Crystal record: Ba4Cu3Ag3 (P21/m)

This crystal was modelled from Ba2Au3 (R-3m) by replacing Au by Cu, then making a 2 + 2 superlattice of Cu and Ag (10-10) planes.

Method
The geometry is from r2SCAN (VASP, 520 eV cutoff) under symmetry constraints. Values from PBEsol (VASP) and the machine-learned potential PET-OMat-S follow a separate relaxation.

Computing times, on virtual CPUs of a shared Intel Xeon server
Method | k-points | One run
r2SCAN (VASP) | 7×3×3 | not given
r2SCAN (GPAW) | 7×3×3 | 66 min on 8 CPUs
PBEsol (VASP) | 7×3×3 | not given
PET-OMat-S | n/a | under 1 s on 1 CPU
One run is the wall time to compute the 20-atom cell from scratch, at fixed geometry with those k-points, plus any analysis of its bands, orbitals and charges, which differs between methods.

The density of states is a broadened average over interpolated bands, and can be 20% or more from the value at the Fermi level itself. The k-mesh alone can make changes of about 3% in the density of states, so its trend here is hardly resolved.

Structure
{"space_group": "P21/m (No. 11)", "abc_angstrom": [9.925, 4.662, 13.579], "angles": [90, 94.88, 90], "sites": [["Ba", "2e", 0.2955, 0.25, 0.5331], ["Ba", "2e", 0.7984, 0.25, 0.0449], ["Ba", "2e", 0.0525, 0.75, 0.2961], ["Ba", "2e", 0.4592, 0.25, 0.2194], ["Ag", "2e", 0.1312, 0.25, 0.1259], ["Cu", "2e", 0.6194, 0.25, 0.6234], ["Ag", "2e", 0.7979, 0.25, 0.2978], ["Cu", "2e", 0.2865, 0.25, 0.7844], ["Ag", "2e", 0.5494, 0.75, 0.0491], ["Cu", "2e", 0.0329, 0.75, 0.5339]]}

Stability
At 0 K, PET-OMat-S finds no imaginary vibration in a supercell of 40 atoms.

Properties
Property | r2SCAN | PBEsol | PET-OMat-S
Formation energy (eV/atom) | −0.079 | −0.042 | −0.101
Volume per atom (Å³) | 31.30 | 29.58 | 32.13
Bulk modulus (GPa) | n/a | n/a | 25
Density of states within 0.4 eV of E_F (states/eV per atom) | 0.53 | 0.52 | n/a

It has no band gap in r2SCAN.